Zr2Co3Ge (P63/mmc)

The starting structure is that of Zr2Fe3Si (P63/mmc), with Fe replaced by Co, and Si replaced by Ge.

Method
VASP relaxed the atoms and the lattice in PBE, with PBE PAW potentials (Co, Ge_d, Zr_sv), a 520 eV cutoff, Gaussian smearing of 0.1 eV and 6×6×4 k-points along the computed cell's own vectors. The spins are collinear and spin–orbit coupling is left out, so no moment has an orbital part. An atom's moment is the part within a sphere round it, so the atoms' moments needn't add up to the cell's.

Computing times, on virtual CPUs of a shared Intel Xeon server
Method | k-points | Work | Runs | Total CPU time
PBE (VASP) | 6×6×4 | 1 cell of 12 atoms, relaxed | 5 | 3.2 h
A total includes any relaxation, mostly from another method's geometry, and further runs for band edges, spin states, other properties or references, whose cells and meshes can differ.

The PBE formation energy is against the pure elements, each relaxed by the same method, and has no fitted corrections. In a test on known compounds, such values lay typically 0.05 eV per atom from measured enthalpies, and over 0.18 in one case of ten. It doesn't show whether the crystal is stable against other compounds.

Structure
The crystal is hexagonal (P63/mmc). Its 12-atom cell in JSON:
{"lattice_angstrom": [[5.056, 0.0, 0.0], [-2.528, 4.3786, 0.0], [0.0, 0.0, 7.7536]], "species": ["Co", "Co", "Co", "Co", "Co", "Co", "Ge", "Ge", "Zr", "Zr", "Zr", "Zr"], "fractional": [[0.8283, 0.6565, 0.25], [0.8283, 0.1717, 0.25], [0.1717, 0.3435, 0.75], [0.3435, 0.1717, 0.25], [0.6565, 0.8283, 0.75], [0.1717, 0.8283, 0.75], [0.0, 0.0, 0.0], [0.0, 0.0, 0.5], [0.3333, 0.6667, 0.438], [0.6667, 0.3333, 0.938], [0.3333, 0.6667, 0.062], [0.6667, 0.3333, 0.562]]}

Spin moments in μB, in the same order of atoms:
PBE: 0.00 0.00 0.00 0.00 0.00 0.00 0.00 0.00 0.00 0.00 0.00 0.00

Results
Property | Method and value
Net spin moment of the 12-atom cell | PBE gives 0.00 μB
Formation energy | PBE gives −0.501 eV/atom
Volume | PBE gives 14.30 Å³ per atom

In PBE the state given has no atom with a moment of 0.1 μB or more, and no gap or one of under 0.1 eV. Its spins started with sizes of 2.5 μB on Co. The crystal was first relaxed from a start with parallel spins, and two other patterns of signs were then tried at that geometry. Both ended with much the same moments as the first. An order that wasn't tried may lie lower. The relaxation kept the symmetry of the atoms and their starting spins. Any distortions of under 0.02 Å were then averaged out.